Relaxed structures: Ag2Al

One point defect at a time was put into Ag2Al: Ag-on-Al antisite (site 1 of 2); Al-on-Ag antisite (12-fold site); Al interstitial. The perfect cell has 27 atoms. Its lattice was held, and the atoms relaxed.

A neutral Ag-on-Al antisite (site 1 of 2) in Ag2Al (P-62m), 27-atom cell, relaxed in r2SCAN:
{"group": "P-62m", "cell": {"a": 7.726, "c": 8.59}, "sites": [["Ag", "1a", 0, 0, 0], ["Ag", "3f", 0, 0.6292, 0], ["Ag", "3g", 0, 0.3005, 0.5], ["Ag", "6i", 0, 0.308, 0.1701], ["Ag", "6i", 0, 0.6377, 0.3335], ["Al", "2d", "1/3", "2/3", 0.5], ["Al", "2e", 0, 0, 0.3262], ["Al", "4h", "1/3", "2/3", 0.166]]}

A neutral Ag-on-Al antisite (site 1 of 2) in Ag2Al (P-62m), 27-atom cell, relaxed in PBEsol:
{"group": "P-62m", "cell": {"a": 7.652, "c": 8.561}, "sites": [["Ag", "1a", 0, 0, 0], ["Ag", "3f", 0, 0.631, 0], ["Ag", "3g", 0, 0.2998, 0.5], ["Ag", "6i", 0, 0.3091, 0.1697], ["Ag", "6i", 0, 0.638, 0.3337], ["Al", "2d", "1/3", "2/3", 0.5], ["Al", "2e", 0, 0, 0.3233], ["Al", "4h", "1/3", "2/3", 0.1659]]}

A neutral Al-on-Ag antisite (12-fold site) in Ag2Al (P-62m), 27-atom cell, relaxed in r2SCAN:
{"group": "Amm2", "cell": {"a": 8.59, "b": 13.382, "c": 7.726}, "sites": [["Ag", "2b", 0.5, 0, 0.3719], ["Ag", "4c", 0.1649, 0, 0.3736], ["Ag", "4c", 0.3286, 0, 0.7021], ["Ag", "4d", 0, 0.1492, 0.1507], ["Ag", "4e", 0.5, 0.183, 0.8149], ["Ag", "8f", 0.1655, 0.183, 0.8133], ["Ag", "8f", 0.3341, 0.1496, 0.1496], ["Al", "2a", 0, 0, 0.6972], ["Al", "2b", 0.5, 0, 0.0003], ["Al", "4c", 0.1664, 0, 0.0032], ["Al", "4d", 0, 0.1706, 0.4967], ["Al", "8f", 0.3362, 0.1671, 0.4991]]}

A neutral Al-on-Ag antisite (12-fold site) in Ag2Al (P-62m), 27-atom cell, relaxed in PBEsol:
{"group": "Amm2", "cell": {"a": 8.561, "b": 13.253, "c": 7.652}, "sites": [["Ag", "2b", 0.5, 0, 0.3708], ["Ag", "4c", 0.1648, 0, 0.3724], ["Ag", "4c", 0.3287, 0, 0.7015], ["Ag", "4d", 0, 0.1495, 0.1503], ["Ag", "4e", 0.5, 0.1824, 0.8161], ["Ag", "8f", 0.1655, 0.1821, 0.8134], ["Ag", "8f", 0.3342, 0.1502, 0.1503], ["Al", "2a", 0, 0, 0.6963], ["Al", "2b", 0.5, 0, 0.0007], ["Al", "4c", 0.1674, 0, 0.0046], ["Al", "4d", 0, 0.1715, 0.495], ["Al", "8f", 0.3358, 0.1669, 0.4994]]}

A neutral Al interstitial in Ag2Al (P-62m), 27-atom cell, relaxed in r2SCAN:
{"group": "C2", "cell": {"a": 13.382, "b": 7.726, "c": 8.59, "beta": 90.0}, "sites": [["Ag", "2a", 0, 0.6972, 0], ["Ag", "2b", 0, 0.344, 0.5], ["Ag", "4c", 0.0348, 0.3824, 0.1591], ["Ag", "4c", 0.036, 0.6957, 0.3493], ["Ag", "4c", 0.1274, 0.2222, 0.7269], ["Ag", "4c", 0.1504, 0.1333, 0.3357], ["Ag", "4c", 0.1655, 0.1322, 0.0168], ["Ag", "4c", 0.1692, 0.8054, 0.8183], ["Ag", "4c", 0.1806, 0.8047, 0.1465], ["Ag", "4c", 0.2286, 0.8082, 0.4696], ["Al", "4c", 0.0078, 0.0018, 0.1547], ["Al", "4c", 0.0818, 0.9588, 0.5752], ["Al", "4c", 0.1402, 0.5452, 0.624], ["Al", "4c", 0.1594, 0.4837, 0.9502], ["Al", "4c", 0.1971, 0.5056, 0.3037]]}

A neutral Al interstitial in Ag2Al (P-62m), 27-atom cell, relaxed in PBEsol:
{"group": "C2", "cell": {"a": 13.253, "b": 7.652, "c": 8.561, "beta": 90.0}, "sites": [["Ag", "2a", 0, 0.6975, 0], ["Ag", "2b", 0, 0.3364, 0.5], ["Ag", "4c", 0.035, 0.6953, 0.3489], ["Ag", "4c", 0.0352, 0.3812, 0.1591], ["Ag", "4c", 0.1279, 0.2225, 0.7285], ["Ag", "4c", 0.1544, 0.135, 0.3321], ["Ag", "4c", 0.1663, 0.8066, 0.817], ["Ag", "4c", 0.1664, 0.1321, 0.016], ["Ag", "4c", 0.1799, 0.8049, 0.1463], ["Ag", "4c", 0.2281, 0.8069, 0.4677], ["Al", "4c", 0.0085, 0.0033, 0.1563], ["Al", "4c", 0.0829, 0.9634, 0.5706], ["Al", "4c", 0.1397, 0.544, 0.6221], ["Al", "4c", 0.1588, 0.4838, 0.9494], ["Al", "4c", 0.1971, 0.504, 0.3017]]}
